Relaxed structures: NbRuNiAl

In NbRuNiAl, one Ru atom in 8 was replaced by Co or Ir. All runs used one cell of 32 atoms, in which the atoms and the lattice relaxed.

NbRuNiAl (I-4m2), relaxed in PBEsol:
{"group": "I-4m2", "cell": {"a": 3.988, "c": 6.946}, "sites": [["Al", "2b", 0, 0, 0.5], ["Nb", "2a", 0, 0, 0], ["Ni", "2d", 0, 0.5, 0.75], ["Ru", "2c", 0, 0.5, 0.25]]}

Co substituting for Ru in NbRuNiAl (I-4m2), 1 in 8, spin-polarized, relaxed in PBEsol:
{"group": "I-4m2", "cell": {"a": 7.986, "c": 13.744}, "sites": [["Al", "8i", 0, 0.2484, 0.1223], ["Al", "8i", 0, 0.2519, 0.6258], ["Co", "2a", 0, 0, 0], ["Nb", "8i", 0, 0.246, 0.8778], ["Nb", "8i", 0, 0.2493, 0.3744], ["Ni", "2c", 0, 0.5, 0.25], ["Ni", "2d", 0, 0.5, 0.75], ["Ni", "4e", 0, 0, 0.2494], ["Ni", "8g", 0.2497, 0.2497, 0.5], ["Ru", "2b", 0, 0, 0.5], ["Ru", "4f", 0, 0.5, 0.0001], ["Ru", "8h", 0.2499, 0.2501, 0.75]]}

Ir substituting for Ru in NbRuNiAl (I-4m2), 1 in 8, relaxed in PBEsol:
{"group": "I-4m2", "cell": {"a": 7.967, "c": 13.949}, "sites": [["Al", "8i", 0, 0.2496, 0.6247], ["Al", "8i", 0, 0.2502, 0.1257], ["Ir", "2a", 0, 0, 0], ["Nb", "8i", 0, 0.2504, 0.3752], ["Nb", "8i", 0, 0.2513, 0.8739], ["Ni", "2c", 0, 0.5, 0.25], ["Ni", "2d", 0, 0.5, 0.75], ["Ni", "4e", 0, 0, 0.2515], ["Ni", "8g", 0.2492, 0.2492, 0], ["Ru", "2b", 0, 0, 0.5], ["Ru", "4f", 0, 0.5, 0.5001], ["Ru", "8h", 0.25, 0.25, 0.25]]}

Ir substituting for Ru in NbRuNiAl (I-4m2), 1 in 8, relaxed in r2SCAN:
{"group": "I-4m2", "cell": {"a": 8.038, "c": 13.894}, "sites": [["Al", "8i", 0, 0.2497, 0.6247], ["Al", "8i", 0, 0.2502, 0.1257], ["Ir", "2a", 0, 0, 0], ["Nb", "8i", 0, 0.2505, 0.3752], ["Nb", "8i", 0, 0.2512, 0.874], ["Ni", "2c", 0, 0.5, 0.25], ["Ni", "2d", 0, 0.5, 0.75], ["Ni", "4e", 0, 0, 0.2518], ["Ni", "8g", 0.2495, 0.2495, 0], ["Ru", "2b", 0, 0, 0.5], ["Ru", "4f", 0, 0.5, 0.5001], ["Ru", "8h", 0.25, 0.25, 0.75]]}
